Relaxed structures: Sc3InN

A uniaxial stress strained Sc3InN along [110]. Positive strain is tensile. The atoms and the rest of the lattice relaxed, so that the only stress is the imposed one.

Sc3InN (Pm-3m), relaxed in optB88-vdW (VASP):
{"group": "Pm-3m", "cell": {"a": 4.451}, "sites": [["In", "1a", 0, 0, 0], ["N", "1b", 0.5, 0.5, 0.5], ["Sc", "3c", 0, 0.5, 0.5]]}

Sc3InN (Pm-3m), relaxed in OFR2 (VASP):
{"group": "Pm-3m", "cell": {"a": 4.434}, "sites": [["In", "1a", 0, 0, 0], ["N", "1b", 0.5, 0.5, 0.5], ["Sc", "3c", 0, 0.5, 0.5]]}

Sc3InN (Pm-3m), -1.2% uniaxial strain along [110], relaxed in r2SCAN (our DFT code):
{"group": "Cmmm", "cell": {"a": 6.224, "b": 6.313, "c": 4.466}, "sites": [["In", "2a", 0, 0, 0], ["N", "2c", 0, 0.5, 0.5], ["Sc", "2b", 0, 0.5, 0], ["Sc", "4f", 0.25, 0.25, 0.5]]}

Sc3InN (Pm-3m), -1.2% uniaxial strain along [110], relaxed in PBEsol (our DFT code):
{"group": "Cmmm", "cell": {"a": 6.17, "b": 6.26, "c": 4.426}, "sites": [["In", "2a", 0, 0, 0], ["N", "2c", 0, 0.5, 0.5], ["Sc", "2b", 0, 0.5, 0], ["Sc", "4f", 0.25, 0.25, 0.5]]}

Sc3InN (Pm-3m), -1.2% uniaxial strain along [110], relaxed in optB88-vdW (VASP):
{"group": "Cmmm", "cell": {"a": 6.219, "b": 6.311, "c": 4.462}, "sites": [["In", "2a", 0, 0, 0], ["N", "2c", 0, 0.5, 0.5], ["Sc", "2b", 0, 0.5, 0], ["Sc", "4f", 0.25, 0.25, 0.5]]}

Sc3InN (Pm-3m), -1.2% uniaxial strain along [110], relaxed in r2SCAN+SOC (our DFT code):
{"group": "Cmmm", "cell": {"a": 6.223, "b": 6.312, "c": 4.465}, "sites": [["In", "2a", 0, 0, 0], ["N", "2c", 0, 0.5, 0.5], ["Sc", "2b", 0, 0.5, 0], ["Sc", "4f", 0.25, 0.25, 0.5]]}

Sc3InN (Pm-3m), -1.2% uniaxial strain along [110], relaxed in OFR2 (VASP):
{"group": "Cmmm", "cell": {"a": 6.195, "b": 6.284, "c": 4.444}, "sites": [["In", "2a", 0, 0, 0], ["N", "2c", 0, 0.5, 0.5], ["Sc", "2b", 0, 0.5, 0], ["Sc", "4f", 0.25, 0.25, 0.5]]}

Sc3InN (Pm-3m), -1.2% uniaxial strain along [110], relaxed in HSE06 (our DFT code):
{"group": "Cmmm", "cell": {"a": 6.216, "b": 6.303, "c": 4.46}, "sites": [["In", "2a", 0, 0, 0], ["N", "2c", 0, 0.5, 0.5], ["Sc", "2b", 0, 0.5, 0], ["Sc", "4f", 0.25, 0.25, 0.5]]}

Sc3InN (Pm-3m), -1.2% uniaxial strain along [110], relaxed in HISS (our DFT code):
{"group": "Cmmm", "cell": {"a": 6.206, "b": 6.291, "c": 4.453}, "sites": [["In", "2a", 0, 0, 0], ["N", "2c", 0, 0.5, 0.5], ["Sc", "2b", 0, 0.5, 0], ["Sc", "4f", 0.25, 0.25, 0.5]]}

Sc3InN (Pm-3m), -2.4% uniaxial strain along [110], relaxed in r2SCAN (our DFT code):
{"group": "Cmmm", "cell": {"a": 6.149, "b": 6.327, "c": 4.477}, "sites": [["In", "2a", 0, 0, 0], ["N", "2c", 0, 0.5, 0.5], ["Sc", "2b", 0, 0.5, 0], ["Sc", "4f", 0.25, 0.25, 0.5]]}

Sc3InN (Pm-3m), -2.4% uniaxial strain along [110], relaxed in PBEsol (our DFT code):
{"group": "Cmmm", "cell": {"a": 6.095, "b": 6.276, "c": 4.436}, "sites": [["In", "2a", 0, 0, 0], ["N", "2c", 0, 0.5, 0.5], ["Sc", "2b", 0, 0.5, 0], ["Sc", "4f", 0.25, 0.25, 0.5]]}

Sc3InN (Pm-3m), -2.4% uniaxial strain along [110], relaxed in optB88-vdW (VASP):
{"group": "Cmmm", "cell": {"a": 6.144, "b": 6.327, "c": 4.472}, "sites": [["In", "2a", 0, 0, 0], ["N", "2c", 0, 0.5, 0.5], ["Sc", "2b", 0, 0.5, 0], ["Sc", "4f", 0.25, 0.25, 0.5]]}

Sc3InN (Pm-3m), -2.4% uniaxial strain along [110], relaxed in r2SCAN+SOC (our DFT code):
{"group": "Cmmm", "cell": {"a": 6.148, "b": 6.326, "c": 4.476}, "sites": [["In", "2a", 0, 0, 0], ["N", "2c", 0, 0.5, 0.5], ["Sc", "2b", 0, 0.5, 0], ["Sc", "4f", 0.25, 0.25, 0.5]]}

Sc3InN (Pm-3m), -2.4% uniaxial strain along [110], relaxed in OFR2 (VASP):
{"group": "Cmmm", "cell": {"a": 6.12, "b": 6.299, "c": 4.455}, "sites": [["In", "2a", 0, 0, 0], ["N", "2c", 0, 0.5, 0.5], ["Sc", "2b", 0, 0.5, 0], ["Sc", "4f", 0.25, 0.25, 0.5]]}

Sc3InN (Pm-3m), -2.4% uniaxial strain along [110], relaxed in HSE06 (our DFT code):
{"group": "Cmmm", "cell": {"a": 6.141, "b": 6.316, "c": 4.472}, "sites": [["In", "2a", 0, 0, 0], ["N", "2c", 0, 0.5, 0.5], ["Sc", "2b", 0, 0.5, 0], ["Sc", "4f", 0.25, 0.25, 0.5]]}

Sc3InN (Pm-3m), -2.4% uniaxial strain along [110], relaxed in HISS (our DFT code):
{"group": "Cmmm", "cell": {"a": 6.13, "b": 6.303, "c": 4.465}, "sites": [["In", "2a", 0, 0, 0], ["N", "2c", 0, 0.5, 0.5], ["Sc", "2b", 0, 0.5, 0], ["Sc", "4f", 0.25, 0.25, 0.5]]}

Sc3InN (Pm-3m), -3.6% uniaxial strain along [110], relaxed in r2SCAN (our DFT code):
{"group": "Cmmm", "cell": {"a": 6.073, "b": 6.342, "c": 4.488}, "sites": [["In", "2a", 0, 0, 0], ["N", "2c", 0, 0.5, 0.5], ["Sc", "2b", 0, 0.5, 0], ["Sc", "4f", 0.25, 0.25, 0.5]]}

Sc3InN (Pm-3m), -3.6% uniaxial strain along [110], relaxed in PBEsol (our DFT code):
{"group": "Cmmm", "cell": {"a": 6.02, "b": 6.293, "c": 4.446}, "sites": [["In", "2a", 0, 0, 0], ["N", "2c", 0, 0.5, 0.5], ["Sc", "2b", 0, 0.5, 0], ["Sc", "4f", 0.25, 0.25, 0.5]]}

Sc3InN (Pm-3m), -3.6% uniaxial strain along [110], relaxed in optB88-vdW (VASP):
{"group": "Cmmm", "cell": {"a": 6.068, "b": 6.345, "c": 4.482}, "sites": [["In", "2a", 0, 0, 0], ["N", "2c", 0, 0.5, 0.5], ["Sc", "2b", 0, 0.5, 0], ["Sc", "4f", 0.25, 0.25, 0.5]]}

Sc3InN (Pm-3m), -3.6% uniaxial strain along [110], relaxed in r2SCAN+SOC (our DFT code):
{"group": "Cmmm", "cell": {"a": 6.072, "b": 6.341, "c": 4.487}, "sites": [["In", "2a", 0, 0, 0], ["N", "2c", 0, 0.5, 0.5], ["Sc", "2b", 0, 0.5, 0], ["Sc", "4f", 0.25, 0.25, 0.5]]}

Sc3InN (Pm-3m), -3.6% uniaxial strain along [110], relaxed in OFR2 (VASP):
{"group": "Cmmm", "cell": {"a": 6.044, "b": 6.315, "c": 4.465}, "sites": [["In", "2a", 0, 0, 0], ["N", "2c", 0, 0.5, 0.5], ["Sc", "2b", 0, 0.5, 0], ["Sc", "4f", 0.25, 0.25, 0.5]]}

Sc3InN (Pm-3m), -3.6% uniaxial strain along [110], relaxed in HSE06 (our DFT code):
{"group": "Cmmm", "cell": {"a": 6.065, "b": 6.329, "c": 4.483}, "sites": [["In", "2a", 0, 0, 0], ["N", "2c", 0, 0.5, 0.5], ["Sc", "2b", 0, 0.5, 0], ["Sc", "4f", 0.25, 0.25, 0.5]]}

Sc3InN (Pm-3m), -3.6% uniaxial strain along [110], relaxed in HISS (our DFT code):
{"group": "Cmmm", "cell": {"a": 6.055, "b": 6.315, "c": 4.476}, "sites": [["In", "2a", 0, 0, 0], ["N", "2c", 0, 0.5, 0.5], ["Sc", "2b", 0, 0.5, 0], ["Sc", "4f", 0.25, 0.25, 0.5]]}

Sc3InN (Pm-3m), -3.6% uniaxial strain along [110], other dimensions held, relaxed in r2SCAN (our DFT code):
{"group": "Cmmm", "cell": {"a": 6.073, "b": 6.3, "c": 4.455}, "sites": [["In", "2a", 0, 0, 0], ["N", "2c", 0, 0.5, 0.5], ["Sc", "2b", 0, 0.5, 0], ["Sc", "4f", 0.25, 0.25, 0.5]]}

Sc3InN (Pm-3m), -3.6% uniaxial strain along [110], other dimensions held, relaxed in PBEsol (our DFT code):
{"group": "Cmmm", "cell": {"a": 6.02, "b": 6.245, "c": 4.416}, "sites": [["In", "2a", 0, 0, 0], ["N", "2c", 0, 0.5, 0.5], ["Sc", "2b", 0, 0.5, 0], ["Sc", "4f", 0.25, 0.25, 0.5]]}

Sc3InN (Pm-3m), -3.6% uniaxial strain along [110], other dimensions held, relaxed in optB88-vdW (VASP):
{"group": "Cmmm", "cell": {"a": 6.068, "b": 6.295, "c": 4.451}, "sites": [["In", "2a", 0, 0, 0], ["N", "2c", 0, 0.5, 0.5], ["Sc", "2b", 0, 0.5, 0], ["Sc", "4f", 0.25, 0.25, 0.5]]}

Sc3InN (Pm-3m), -3.6% uniaxial strain along [110], other dimensions held, relaxed in r2SCAN+SOC (our DFT code):
{"group": "Cmmm", "cell": {"a": 6.072, "b": 6.299, "c": 4.454}, "sites": [["In", "2a", 0, 0, 0], ["N", "2c", 0, 0.5, 0.5], ["Sc", "2b", 0, 0.5, 0], ["Sc", "4f", 0.25, 0.25, 0.5]]}

Sc3InN (Pm-3m), -3.6% uniaxial strain along [110], other dimensions held, relaxed in OFR2 (VASP):
{"group": "Cmmm", "cell": {"a": 6.044, "b": 6.27, "c": 4.434}, "sites": [["In", "2a", 0, 0, 0], ["N", "2c", 0, 0.5, 0.5], ["Sc", "2b", 0, 0.5, 0], ["Sc", "4f", 0.25, 0.25, 0.5]]}

Sc3InN (Pm-3m), -3.6% uniaxial strain along [110], other dimensions held, relaxed in HSE06 (our DFT code):
{"group": "Cmmm", "cell": {"a": 6.065, "b": 6.292, "c": 4.449}, "sites": [["In", "2a", 0, 0, 0], ["N", "2c", 0, 0.5, 0.5], ["Sc", "2b", 0, 0.5, 0], ["Sc", "4f", 0.25, 0.25, 0.5]]}

Sc3InN (Pm-3m), -3.6% uniaxial strain along [110], other dimensions held, relaxed in HISS (our DFT code):
{"group": "Cmmm", "cell": {"a": 6.055, "b": 6.281, "c": 4.441}, "sites": [["In", "2a", 0, 0, 0], ["N", "2c", 0, 0.5, 0.5], ["Sc", "2b", 0, 0.5, 0], ["Sc", "4f", 0.25, 0.25, 0.5]]}
